Relaxed structures: TaW2N3

Films of TaW2N3 with (10-10) faces were cut to different thicknesses. Each has the bulk's composition, and bare surfaces. Indices refer to the conventional cell of the ordered crystal (P-62m). On the hexagonal axes of the simpler crystal in which Ta and W aren't told apart, (10-10) is of the type {11-20}. The in-plane lattice was held at the bulk's, and all atoms relaxed.

The (10-10) surface of TaW2N3 (P-62m), 4.3 Å film, relaxed in PBEsol (Quantum ESPRESSO):
6
Lattice="4.9786 0 0 0 2.8644 0 0 0 15.8865" pbc="T T F"
N 1.579 0 6.591
W 0.122 1.432 6.675
N 4.089 0 7.943
Ta 2.467 1.432 7.943
W 0.122 1.432 9.212
N 1.579 0 9.296

The (10-10) surface of TaW2N3 (P-62m), 8.6 Å film, relaxed in PBEsol (Quantum ESPRESSO):
12
Lattice="4.9786 0 0 0 2.8644 0 0 0 20.2018" pbc="T T F"
N 1.542 0 6.607
W 0.101 1.432 6.68
Ta 2.495 1.432 7.866
N 4.131 0 7.963
N 1.678 0 9.39
W 0.011 1.432 9.406
N 4.167 0 10.812
W 2.5 1.432 10.796
N 1.641 0 12.239
Ta 0.005 1.432 12.335
W 2.59 1.432 13.522
N 4.031 0 13.595

The (10-10) surface of TaW2N3 (P-62m), 12.9 Å film, relaxed in PBEsol (Quantum ESPRESSO):
18
Lattice="4.9786 0 0 0 2.8644 0 0 0 24.5171" pbc="T T F"
N 1.545 0 6.61
W 0.101 1.432 6.675
N 4.119 0 7.948
Ta 2.483 1.432 7.889
N 1.669 0 9.409
W 0.001 1.432 9.378
N 4.165 0 10.81
W 2.501 1.432 10.805
N 1.671 0 12.259
Ta 0.012 1.432 12.259
N 4.165 0 13.708
W 2.501 1.432 13.712
N 1.669 0 15.108
W 0.001 1.432 15.139
N 4.119 0 16.57
Ta 2.483 1.432 16.628
W 0.101 1.432 17.843
N 1.545 0 17.908

The (10-10) surface of TaW2N3 (P-62m), 17.3 Å film, relaxed in PBEsol (Quantum ESPRESSO):
24
Lattice="4.9786 0 0 0 2.8644 0 0 0 28.8325" pbc="T T F"
N 1.536 0 6.608
W 0.095 1.432 6.679
Ta 2.48 1.432 7.882
N 4.115 0 7.95
N 1.666 0 9.399
W 0 1.432 9.385
N 4.163 0 10.818
W 2.498 1.432 10.802
N 1.673 0 12.245
Ta 0.012 1.432 12.276
N 4.155 0 13.71
W 2.5 1.432 13.691
N 1.666 0 15.122
W 0.011 1.432 15.141
N 4.162 0 16.587
Ta 2.501 1.432 16.556
N 1.674 0 18.015
W 0.008 1.432 18.031
N 4.155 0 19.433
W 2.489 1.432 19.448
N 1.626 0 20.882
Ta 4.969 1.432 20.951
N 4.025 0 22.225
W 2.584 1.432 22.153
